MnFePd3Ni3 (P2/m)

The starting structure is that of Ni3Fe (Pm-3m), with 1/2 of the Fe replaced by Mn and 1/2 of the Ni replaced by Pd in one ordered arrangement.

Method
The geometry is from PBEsol (VASP, 500 eV cutoff) under symmetry constraints. Single-point runs followed with all-electron LDA (FLEUR). Values from the machine-learned potential MACE-MPA-0 follow a separate relaxation.

Computing times, on virtual CPUs of a shared Intel Xeon server
Method | k-points | One run
PBEsol (VASP) | 7×10×7 | not given
LDA (FLEUR) | 7×10×7 | 9.8 min on 8 CPUs
revTPSS (VASP) | 7×10×7 | not given
MACE-MPA-0 | n/a | under 1 s on 1 CPU
One run is the wall time to compute the 8-atom cell from scratch, at fixed geometry with those k-points, plus any analysis of its bands, orbitals and charges, which differs between methods.

The formation energy's elemental references include antiferromagnetic fcc Mn. The density of states is a broadened average over interpolated bands, and can be 20% or more from the value at the Fermi level itself. Bulk MnFePd3Ni3 was computed with parallel spins. At its relaxed geometry under PBEsol, one antiparallel start ends about 60 meV per magnetic atom higher, and no other order was tried.

Structure
The crystal is monoclinic, P2/m (No. 10), with a = 5.187 Å, b = 3.707 Å, c = 5.205 Å, β = 90.5°. Its sites are Mn 1a (0, 0, 0); Fe 1g (1/2, 0, 1/2); Ni 1c (0, 0, 1/2), 2n (0.252, 1/2, 0.746); Pd 2n (0.243, 1/2, 0.261), 1d (1/2, 0, 0).

Stability
At 0 K, MACE-MPA-0 finds no imaginary vibration in a supercell of 64 atoms.

Properties
Property | Method and value
Formation energy (eV/atom) | PBEsol gives −0.077, MACE-MPA-0 gives −0.101
Spin moment per atom (μB) | PBEsol gives 1.18, LDA gives 1.16
Volume per atom (Å³) | PBEsol gives 12.51, MACE-MPA-0 gives 13.26
Bulk modulus (GPa) | MACE-MPA-0 gives 167
Density of states at E_F (states/eV per atom) | PBEsol gives 0.69, LDA gives 0.76

It has no band gap in PBEsol, and the states at the Fermi level are mainly Ni d and Pd d.